Relaxed structures: SnWO5

A uniaxial stress strained SnWO5 along [001]. Positive strain is tensile. Indices refer to the conventional cell of the ordered crystal (Pmn21). The atoms and the rest of the lattice relaxed, so that the only stress is the imposed one.

SnWO5 (Pmn21), +0.8% uniaxial strain along [001], relaxed in PBE (VASP):
{"group": "Pmn2_1", "cell": {"a": 3.805, "b": 3.888, "c": 13.771}, "sites": [["O", "2a", 0, 0.0088, 0.3343], ["O", "2a", 0, 0.4847, 0.8508], ["O", "2a", 0, 0.4956, 0.1253], ["O", "2a", 0, 0.99, 0.9862], ["O", "2a", 0, 0.9988, 0.7051], ["Sn", "2a", 0, 0.995, 0.142], ["W", "2a", 0, 0.945, 0.8564]]}

SnWO5 (Pmn21), +1.6% uniaxial strain along [001], relaxed in PBE (VASP):
{"group": "Pmn2_1", "cell": {"a": 3.795, "b": 3.882, "c": 13.88}, "sites": [["O", "2a", 0, 0.0059, 0.3348], ["O", "2a", 0, 0.4865, 0.851], ["O", "2a", 0, 0.4957, 0.1233], ["O", "2a", 0, 0.9905, 0.9859], ["O", "2a", 0, 0.9991, 0.7058], ["Sn", "2a", 0, 0.9952, 0.142], ["W", "2a", 0, 0.9481, 0.8572]]}

SnWO5 (Pmn21), +2.4% uniaxial strain along [001], relaxed in PBE (VASP):
{"group": "Pmn2_1", "cell": {"a": 3.785, "b": 3.876, "c": 13.989}, "sites": [["O", "2a", 0, 0.003, 0.3352], ["O", "2a", 0, 0.4883, 0.8513], ["O", "2a", 0, 0.4958, 0.1213], ["O", "2a", 0, 0.9911, 0.9857], ["O", "2a", 0, 0.9993, 0.7064], ["Sn", "2a", 0, 0.9954, 0.1421], ["W", "2a", 0, 0.9512, 0.858]]}

SnWO5 (Pmn21), +2.4% uniaxial strain along [001], other dimensions held, relaxed in PBE (VASP):
{"group": "Pmn2_1", "cell": {"a": 3.817, "b": 3.893, "c": 13.989}, "sites": [["O", "2a", 0, 0.006, 0.3354], ["O", "2a", 0, 0.4886, 0.8509], ["O", "2a", 0, 0.4957, 0.1226], ["O", "2a", 0, 0.9908, 0.9853], ["O", "2a", 0, 0.9997, 0.7061], ["Sn", "2a", 0, 0.9952, 0.1424], ["W", "2a", 0, 0.9494, 0.8574]]}
